Relaxed structures: Sb2Se2Te

Shear strain was applied to Sb2Se2Te between [11-20] and [0001]. The strain is the decrease of the right angle between them, in hundredths of a radian. Only the atoms relaxed in the strained cells.

Sb2Se2Te (R-3m), relaxed in HSE06+D3 (VASP):
{"group": "R-3m", "cell": {"a": 4.079, "c": 29.914}, "sites": [["Sb", "6c", 0, 0, 0.4017], ["Se", "6c", 0, 0, 0.2152], ["Te", "3a", 0, 0, 0]]}

Sb2Se2Te (R-3m), relaxed in PBEsol+D3(BJ) (VASP):
{"group": "R-3m", "cell": {"a": 4.052, "c": 27.845}, "sites": [["Sb", "6c", 0, 0, 0.406], ["Se", "6c", 0, 0, 0.2059], ["Te", "3a", 0, 0, 0]]}

Sb2Se2Te (R-3m), relaxed in LDA (CP2K):
{"group": "R-3m", "cell": {"a": 4.106, "c": 28.046}, "sites": [["Sb", "6c", 0, 0, 0.4059], ["Se", "6c", 0, 0, 0.2068], ["Te", "3a", 0, 0, 0]]}

Sb2Se2Te (R-3m), +1.5% shear strain between [11-20] and [0001], relaxed in HSE06+D3 (VASP):
{"group": "P-1", "cell": {"a": 4.079, "b": 4.079, "c": 10.215, "alpha": 78.91, "beta": 89.58, "gamma": 60.0}, "sites": [["Sb", "2i", 0.3948, 0.2036, 0.2051], ["Se", "2i", 0.2266, 0.5581, 0.6455], ["Te", "1a", 0, 0, 0]]}

Sb2Se2Te (R-3m), +1.5% shear strain between [11-20] and [0001], relaxed in rVV10 (our DFT code):
{"group": "P-1", "cell": {"a": 4.222, "b": 4.222, "c": 9.994, "alpha": 89.58, "beta": 78.23, "gamma": 60.0}, "sites": [["Sb", "2i", 0.1943, 0.4006, 0.2159], ["Se", "2i", 0.4267, 0.7828, 0.3722], ["Te", "1a", 0, 0, 0]]}

Sb2Se2Te (R-3m), +1.5% shear strain between [11-20] and [0001], relaxed in r2SCAN+D3(BJ) (our DFT code):
{"group": "P-1", "cell": {"a": 4.112, "b": 4.112, "c": 10.083, "alpha": 89.58, "beta": 78.66, "gamma": 60.0}, "sites": [["Sb", "2i", 0.2003, 0.3969, 0.2091], ["Se", "2i", 0.4358, 0.7774, 0.3616], ["Te", "1a", 0, 0, 0]]}

Sb2Se2Te (R-3m), +1.5% shear strain between [11-20] and [0001], relaxed in r2SCAN+rVV10 (VASP):
{"group": "P-1", "cell": {"a": 4.12, "b": 4.12, "c": 10.091, "alpha": 89.58, "beta": 78.65, "gamma": 60.0}, "sites": [["Sb", "2i", 0.2002, 0.397, 0.2093], ["Se", "2i", 0.4355, 0.7775, 0.362], ["Te", "1a", 0, 0, 0]]}

Sb2Se2Te (R-3m), +3% shear strain between [11-20] and [0001], relaxed in HSE06+D3 (VASP):
{"group": "P-1", "cell": {"a": 4.079, "b": 4.079, "c": 10.186, "alpha": 79.31, "beta": 89.16, "gamma": 60.01}, "sites": [["Sb", "2i", 0.3879, 0.211, 0.205], ["Se", "2i", 0.238, 0.5461, 0.6457], ["Te", "1a", 0, 0, 0]]}

Sb2Se2Te (R-3m), +3% shear strain between [11-20] and [0001], relaxed in rVV10 (our DFT code):
{"group": "P-1", "cell": {"a": 4.222, "b": 4.222, "c": 9.964, "alpha": 89.16, "beta": 78.62, "gamma": 60.01}, "sites": [["Sb", "2i", 0.1999, 0.396, 0.2156], ["Se", "2i", 0.4357, 0.7748, 0.3719], ["Te", "1a", 0, 0, 0]]}

Sb2Se2Te (R-3m), +3% shear strain between [11-20] and [0001], relaxed in r2SCAN+D3(BJ) (our DFT code):
{"group": "P-1", "cell": {"a": 4.112, "b": 4.112, "c": 10.053, "alpha": 89.16, "beta": 79.06, "gamma": 60.01}, "sites": [["Sb", "2i", 0.2072, 0.3907, 0.209], ["Se", "2i", 0.4468, 0.7673, 0.3613], ["Te", "1a", 0, 0, 0]]}

Sb2Se2Te (R-3m), +3% shear strain between [11-20] and [0001], relaxed in r2SCAN+rVV10 (VASP):
{"group": "P-1", "cell": {"a": 4.12, "b": 4.12, "c": 10.062, "alpha": 89.16, "beta": 79.04, "gamma": 60.01}, "sites": [["Sb", "2i", 0.207, 0.3909, 0.2091], ["Se", "2i", 0.4463, 0.7676, 0.3618], ["Te", "1a", 0, 0, 0]]}

Sb2Se2Te (R-3m), +3% shear strain between [11-20] and [0001], relaxed in LDA (CP2K):
{"group": "P-1", "cell": {"a": 4.106, "b": 4.106, "c": 9.585, "alpha": 89.16, "beta": 78.49, "gamma": 60.01}, "sites": [["Sb", "2i", 0.1977, 0.3975, 0.2175], ["Se", "2i", 0.4296, 0.7786, 0.3791], ["Te", "1a", 0, 0, 0]]}

Sb2Se2Te (R-3m), +4.5% shear strain between [11-20] and [0001], relaxed in HSE06+D3 (VASP):
{"group": "P-1", "cell": {"a": 4.08, "b": 4.08, "c": 10.157, "alpha": 79.7, "beta": 88.74, "gamma": 60.01}, "sites": [["Sb", "2i", 0.3812, 0.2185, 0.2048], ["Se", "2i", 0.2492, 0.5339, 0.646], ["Te", "1a", 0, 0, 0]]}

Sb2Se2Te (R-3m), +4.5% shear strain between [11-20] and [0001], relaxed in rVV10 (our DFT code):
{"group": "P-1", "cell": {"a": 4.223, "b": 4.223, "c": 9.934, "alpha": 88.74, "beta": 79.02, "gamma": 60.01}, "sites": [["Sb", "2i", 0.2061, 0.3912, 0.2152], ["Se", "2i", 0.4456, 0.7666, 0.3713], ["Te", "1a", 0, 0, 0]]}

Sb2Se2Te (R-3m), +4.5% shear strain between [11-20] and [0001], relaxed in r2SCAN+D3(BJ) (our DFT code):
{"group": "P-1", "cell": {"a": 4.112, "b": 4.112, "c": 10.025, "alpha": 88.74, "beta": 79.45, "gamma": 60.01}, "sites": [["Sb", "2i", 0.2146, 0.3846, 0.2087], ["Se", "2i", 0.4583, 0.7573, 0.3609], ["Te", "1a", 0, 0, 0]]}

Sb2Se2Te (R-3m), +4.5% shear strain between [11-20] and [0001], relaxed in PBEsol+D3(BJ) (VASP):
{"group": "P-1", "cell": {"a": 4.053, "b": 4.053, "c": 9.484, "alpha": 88.74, "beta": 78.95, "gamma": 60.01}, "sites": [["Sb", "2i", 0.2032, 0.3936, 0.2172], ["Se", "2i", 0.4361, 0.7733, 0.381], ["Te", "1a", 0, 0, 0]]}

Sb2Se2Te (R-3m), +4.5% shear strain between [11-20] and [0001], relaxed in r2SCAN+rVV10 (VASP):
{"group": "P-1", "cell": {"a": 4.12, "b": 4.12, "c": 10.033, "alpha": 88.74, "beta": 79.44, "gamma": 60.01}, "sites": [["Sb", "2i", 0.2143, 0.3849, 0.2088], ["Se", "2i", 0.4577, 0.7577, 0.3613], ["Te", "1a", 0, 0, 0]]}

Sb2Se2Te (R-3m), +4.5% shear strain between [11-20] and [0001], relaxed in LDA (CP2K):
{"group": "P-1", "cell": {"a": 4.106, "b": 4.106, "c": 9.556, "alpha": 88.74, "beta": 78.88, "gamma": 60.01}, "sites": [["Sb", "2i", 0.2037, 0.393, 0.217], ["Se", "2i", 0.439, 0.7709, 0.3783], ["Te", "1a", 0, 0, 0]]}
